Relaxed structures: Bi2Se3

The amount of P in Bi2Se3 was varied, by putting it in place of one Se atom (3-fold site) in cells of 35, 20 and 10 atoms. In each cell the atoms and the lattice relaxed.

P substituting for Se (3-fold site) in Bi2Se3 (R-3m), 4.76% P, spin-polarized, relaxed in PBE+D3(BJ):
{"group": "R3", "cell": {"a": 10.917, "c": 28.362}, "sites": [["Bi", "3a", 0, 0, 0.5428], ["Bi", "3a", 0, 0, 0.7418], ["Bi", "9b", 0.0453, 0.8084, 0.4087], ["Bi", "9b", 0.0496, 0.8103, 0.2098], ["Bi", "9b", 0.142, 0.4274, 0.7412], ["Bi", "9b", 0.1515, 0.4394, 0.548], ["P", "3a", 0, 0, 0.9345], ["Se", "3a", 0, 0, 0.1425], ["Se", "3a", 0, 0, 0.3523], ["Se", "9b", 0.0466, 0.8091, 0.5996], ["Se", "9b", 0.047, 0.8113, 0.0184], ["Se", "9b", 0.0479, 0.8087, 0.8092], ["Se", "9b", 0.1427, 0.4294, 0.1418], ["Se", "9b", 0.1439, 0.4293, 0.3525], ["Se", "9b", 0.145, 0.4287, 0.9329]]}

P substituting for Se (3-fold site) in Bi2Se3 (R-3m), 8.33% P, relaxed in PBE+D3(BJ):
{"group": "R3m", "cell": {"a": 8.219, "c": 28.229}, "sites": [["Bi", "3a", 0, 0, 0.0946], ["Bi", "3a", 0, 0, 0.8993], ["Bi", "9b", 0.0023, 0.5011, 0.0996], ["Bi", "9b", 0.0108, 0.5054, 0.9049], ["P", "3a", 0, 0, 0.2912], ["Se", "3a", 0, 0, 0.4982], ["Se", "3a", 0, 0, 0.7095], ["Se", "9b", 0.1681, 0.3362, 0.8324], ["Se", "9b", 0.1685, 0.337, 0.6247], ["Se", "9b", 0.1691, 0.3382, 0.0407]]}

P substituting for Se (3-fold site) in Bi2Se3 (R-3m), 16.7% P, relaxed in PBE+D3(BJ):
10
Lattice="4.088 0 0 2.044 -3.5404 0 0 -2.3602 -18.6619" pbc="T T T"
Bi 2.044 -3.54 -16.84
Se 4.088 -4.72 -15.189
Se 4.088 -2.36 -12.809
Bi 2.044 -3.54 -11.205
Se 2.044 -1.18 -9.235
Bi 4.088 -2.36 -7.297
Se 2.044 -3.54 -5.668
P 2.044 -1.18 -3.54
Bi 4.088 -2.36 -2.17
Se 2.044 -3.54 -0.027
